Relaxed structures: TaW3C2N2

A uniaxial stress strained TaW3C2N2 along [001]. Positive strain is tensile. Indices refer to the conventional cell of the ordered crystal (Cm). The atoms and the rest of the lattice relaxed, so that the only stress is the imposed one.

TaW3C2N2 (Cm), relaxed in PBEsol (VASP):
{"group": "Cm", "cell": {"a": 7.565, "b": 2.903, "c": 7.58, "beta": 96.75}, "sites": [["C", "2a", 0.2084, 0.5, 0.9564], ["C", "2a", 0.4578, 0.5, 0.7074], ["N", "2a", 0.2075, 0, 0.4596], ["N", "2a", 0.4598, 0, 0.2093], ["Ta", "2a", 0.2503, 0.5, 0.2497], ["W", "2a", 0.0002, 0.5, 0.5029], ["W", "2a", 0.0003, 0, 0.9982], ["W", "2a", 0.249, 0, 0.7499]]}

TaW3C2N2 (Cm), -1.6% uniaxial strain along [001], relaxed in r2SCAN (VASP):
{"group": "Cm", "cell": {"a": 7.632, "b": 2.928, "c": 7.494, "beta": 96.72}, "sites": [["C", "2a", 0.2085, 0.5, 0.9564], ["C", "2a", 0.4575, 0.5, 0.7069], ["N", "2a", 0.2072, 0, 0.459], ["N", "2a", 0.4599, 0, 0.2099], ["Ta", "2a", 0.2505, 0.5, 0.2497], ["W", "2a", 0.0002, 0.5, 0.5032], ["W", "2a", 0.0007, 0, 0.9983], ["W", "2a", 0.249, 0, 0.75]]}

TaW3C2N2 (Cm), -1.6% uniaxial strain along [001], relaxed in PBEsol (VASP):
{"group": "Cm", "cell": {"a": 7.597, "b": 2.914, "c": 7.458, "beta": 96.75}, "sites": [["C", "2a", 0.2081, 0.5, 0.9561], ["C", "2a", 0.4576, 0.5, 0.7071], ["N", "2a", 0.2074, 0, 0.4593], ["N", "2a", 0.4598, 0, 0.2095], ["Ta", "2a", 0.2506, 0.5, 0.2502], ["W", "2a", 0.0004, 0.5, 0.5026], ["W", "2a", 0.0004, 0, 0.9988], ["W", "2a", 0.249, 0, 0.7498]]}

TaW3C2N2 (Cm), -0.8% uniaxial strain along [001], relaxed in r2SCAN (VASP):
{"group": "Cm", "cell": {"a": 7.615, "b": 2.923, "c": 7.555, "beta": 96.71}, "sites": [["C", "2a", 0.2086, 0.5, 0.9565], ["C", "2a", 0.4576, 0.5, 0.707], ["N", "2a", 0.2072, 0, 0.4591], ["N", "2a", 0.4599, 0, 0.2098], ["Ta", "2a", 0.2503, 0.5, 0.2495], ["W", "2a", 0.0001, 0.5, 0.5033], ["W", "2a", 0.0007, 0, 0.998], ["W", "2a", 0.2489, 0, 0.7501]]}

TaW3C2N2 (Cm), -0.8% uniaxial strain along [001], relaxed in PBEsol (VASP):
{"group": "Cm", "cell": {"a": 7.581, "b": 2.908, "c": 7.519, "beta": 96.75}, "sites": [["C", "2a", 0.2083, 0.5, 0.9563], ["C", "2a", 0.4577, 0.5, 0.7073], ["N", "2a", 0.2075, 0, 0.4595], ["N", "2a", 0.4598, 0, 0.2094], ["Ta", "2a", 0.2505, 0.5, 0.2499], ["W", "2a", 0.0003, 0.5, 0.5027], ["W", "2a", 0.0004, 0, 0.9985], ["W", "2a", 0.249, 0, 0.7498]]}

TaW3C2N2 (Cm), +0.8% uniaxial strain along [001], relaxed in r2SCAN (VASP):
{"group": "Cm", "cell": {"a": 7.582, "b": 2.914, "c": 7.677, "beta": 96.71}, "sites": [["C", "2a", 0.2088, 0.5, 0.9567], ["C", "2a", 0.4577, 0.5, 0.7072], ["N", "2a", 0.2073, 0, 0.4593], ["N", "2a", 0.4598, 0, 0.2095], ["Ta", "2a", 0.2501, 0.5, 0.249], ["W", "2a", 0, 0.5, 0.5037], ["W", "2a", 0.0006, 0, 0.9975], ["W", "2a", 0.2489, 0, 0.7504]]}

TaW3C2N2 (Cm), +0.8% uniaxial strain along [001], relaxed in PBEsol (VASP):
{"group": "Cm", "cell": {"a": 7.548, "b": 2.898, "c": 7.64, "beta": 96.76}, "sites": [["C", "2a", 0.2085, 0.5, 0.9565], ["C", "2a", 0.4579, 0.5, 0.7075], ["N", "2a", 0.2076, 0, 0.4597], ["N", "2a", 0.4597, 0, 0.2091], ["Ta", "2a", 0.2502, 0.5, 0.2494], ["W", "2a", 0.0002, 0.5, 0.5032], ["W", "2a", 0.0003, 0, 0.998], ["W", "2a", 0.249, 0, 0.7501]]}

TaW3C2N2 (Cm), +1.6% uniaxial strain along [001], relaxed in r2SCAN (VASP):
{"group": "Cm", "cell": {"a": 7.565, "b": 2.91, "c": 7.738, "beta": 96.71}, "sites": [["C", "2a", 0.2089, 0.5, 0.9568], ["C", "2a", 0.4578, 0.5, 0.7073], ["N", "2a", 0.2073, 0, 0.4593], ["N", "2a", 0.4597, 0, 0.2091], ["Ta", "2a", 0.25, 0.5, 0.2488], ["W", "2a", 0, 0.5, 0.504], ["W", "2a", 0.0006, 0, 0.9973], ["W", "2a", 0.2489, 0, 0.7507]]}

TaW3C2N2 (Cm), +1.6% uniaxial strain along [001], relaxed in PBEsol (VASP):
{"group": "Cm", "cell": {"a": 7.532, "b": 2.894, "c": 7.701, "beta": 96.77}, "sites": [["C", "2a", 0.2086, 0.5, 0.9565], ["C", "2a", 0.4579, 0.5, 0.7076], ["N", "2a", 0.2076, 0, 0.4597], ["N", "2a", 0.4597, 0, 0.2087], ["Ta", "2a", 0.2501, 0.5, 0.2492], ["W", "2a", 0.0001, 0.5, 0.5035], ["W", "2a", 0.0003, 0, 0.9977], ["W", "2a", 0.249, 0, 0.7503]]}

TaW3C2N2 (Cm), +1.6% uniaxial strain along [001], other dimensions held, relaxed in r2SCAN (VASP):
{"group": "Cm", "cell": {"a": 7.6, "b": 2.918, "c": 7.738, "beta": 96.81}, "sites": [["C", "2a", 0.2089, 0.5, 0.9567], ["C", "2a", 0.4578, 0.5, 0.7073], ["N", "2a", 0.2072, 0, 0.4593], ["N", "2a", 0.4598, 0, 0.2093], ["Ta", "2a", 0.25, 0.5, 0.2488], ["W", "2a", 0, 0.5, 0.504], ["W", "2a", 0.0007, 0, 0.9973], ["W", "2a", 0.2489, 0, 0.7506]]}

TaW3C2N2 (Cm), +1.6% uniaxial strain along [001], other dimensions held, relaxed in PBEsol (VASP):
{"group": "Cm", "cell": {"a": 7.566, "b": 2.903, "c": 7.701, "beta": 96.86}, "sites": [["C", "2a", 0.2086, 0.5, 0.9565], ["C", "2a", 0.4579, 0.5, 0.7076], ["N", "2a", 0.2075, 0, 0.4597], ["N", "2a", 0.4597, 0, 0.2089], ["Ta", "2a", 0.2501, 0.5, 0.2492], ["W", "2a", 0.0002, 0.5, 0.5035], ["W", "2a", 0.0003, 0, 0.9977], ["W", "2a", 0.249, 0, 0.7503]]}
